Relaxed structures: Ge4H

The hydrogen that caps both faces of a (0001) film of Ge was replaced by F, Cl or Br. The film has 10 atoms in its cell. They relaxed, at the in-plane lattice that an earlier step gave it.

A sheet of Ge4H, relaxed in PBE (Quantum ESPRESSO):
10
Lattice="4.0651 0 0 -2.0325 3.5205 0 0 0 26.9568" pbc="T T F"
H 2.033 1.173 6.566
Ge 2.033 1.173 8.124
Ge 0 0 8.913
Ge 0 0 11.391
Ge 0 2.347 12.225
Ge 0 2.347 14.732
Ge 0 0 15.566
Ge 0 0 18.044
Ge 2.033 1.173 18.833
H 2.033 1.173 20.39

A sheet of Ge4H, with F for the outermost H, relaxed in PBE (Quantum ESPRESSO):
10
Lattice="4.0651 0 0 -2.0325 3.5205 0 0 0 27.0945" pbc="T T F"
F 2.033 1.173 6.453
Ge 2.033 1.173 8.207
Ge 0 0 8.965
Ge 0 0 11.454
Ge 0 2.347 12.294
Ge 0 2.347 14.801
Ge 0 0 15.641
Ge 0 0 18.13
Ge 2.033 1.173 18.888
F 2.033 1.173 20.641

A sheet of Ge4H, with Br for the outermost H, relaxed in PBE (Quantum ESPRESSO):
10
Lattice="4.0651 0 0 -2.0325 3.5205 0 0 0 28.3545" pbc="T T F"
Br 2.033 1.173 6.449
Ge 2.033 1.173 8.783
Ge 0 0 9.584
Ge 0 0 12.076
Ge 0 2.347 12.922
Ge 0 2.347 15.433
Ge 0 0 16.278
Ge 0 0 18.77
Ge 2.033 1.173 19.571
Br 2.033 1.173 21.905
